Relaxed structures: RhCuAl4

In RhCuAl4, one Al atom in 16 was replaced by Zn or Sn. All runs used one cell of 24 atoms, in which the atoms and the lattice relaxed.

Sn substituting for Al in RhCuAl4 (I422), 1 in 16, relaxed in PBE (VASP):
24
Lattice="-0.0076 -6.0658 5.0533 -6.0658 -0.0076 5.0533 -6.0991 -0.041 -5.0919" pbc="T T T"
Cu -6.104 -0.074 -2.555
Al -5.062 -2.035 -1.312
Al -8.116 -1.046 -1.289
Cu -9.114 -3.095 -0.032
Al -8.184 -5.146 1.231
Sn -5.236 -3.916 1.239
Al -7.195 -1.957 1.239
Al -10.109 -1.039 1.223
Al -4.006 -0.968 1.248
Al -0.978 -2.067 1.258
Rh -9.133 -3.087 2.504
Rh -3.003 -3.021 2.527
Cu -6.057 -0.038 2.511
Al -10.116 -5.146 3.738
Al -1.02 -4.073 3.74
Al -4.014 -5.102 3.794
Al -7.117 -4.09 3.79
Al -5.038 -2.033 3.831
Al -8.105 -1.036 3.768
Rh -6.073 -6.085 5.028
Cu -9.078 -3.048 5.033
Rh -6.09 -0.05 5.043
Al -8.121 -5.109 6.309
Al -5.062 -4.056 6.312
